Orthorhombic RbAgB2F8 from first principles

RbAgB2F8 was modelled from NaBF4 (Cmcm) by replacing Na by Rb, then replacing 50% of the Rb by Ag in an ordered pattern.

Structure relaxed by PBEsol in our DFT code. Also run on that structure: the hybrid HSE06@PBE (GPAW). Relaxed separately: the machine-learned potential PET-MAD-S 1.6+D3(BJ).

Computing times, on virtual CPUs of a shared Intel Xeon (Granite Rapids) server
Method | k-points | One run
PBEsol (our DFT code) | 5×5×3 | 79 s on 1 CPU
r2SCAN (our DFT code) | 5×5×3 | 60 s on 1 CPU
HSE06@PBE (GPAW) | 3×3×2 | not given
PET-MAD-S 1.6+D3(BJ) | n/a | under 1 s on 1 CPU
One run is the wall time to compute the 12-atom cell from scratch, at fixed geometry with those k-points, plus any analysis of its bands, orbitals and charges, which differs between methods.

A machine-learned potential finds that this structure, once disturbed, distorts and gains at least 7 meV per atom.

data_RbAgB2F8
_symmetry_space_group_name_H-M 'Amm2'
_symmetry_Int_Tables_number 38
_cell_length_a 7.626
_cell_length_b 7.417
_cell_length_c 6.743
_cell_angle_alpha 90
_cell_angle_beta 90
_cell_angle_gamma 90
loop_
_atom_site_label
_atom_site_fract_x
_atom_site_fract_y
_atom_site_fract_z
B1 0.5 0 0.1827
B2 0 0 0.8204
F1 0.3524 0 0.3076
F2 0.1515 0 0.6996
F3 0 0.3463 0.4411
F4 0.5 0.1544 0.0602
Ag1 0.5 0 0.663
Rb1 0 0 0.317

Band gap (eV): PBEsol gives 3.65, HSE06@PBE gives 5.89
Formation energy (eV/atom): PBEsol gives −2.635, PET-MAD-S 1.6+D3(BJ) gives −2.859
Volume per atom (Å³): PBEsol gives 15.89, PET-MAD-S 1.6+D3(BJ) gives 15.26
Harmonic-mean electron mass (m_e): PBEsol gives 0.887
Long-wavelength refractive index: PBEsol gives 1.39

In PBEsol the gap is indirect; the valence edge is mainly Ag d; the conduction edge is mainly Ag s.

At 0 K, PBEsol finds it unstable, with imaginary vibration at the zone centre (down to 32i cm⁻¹).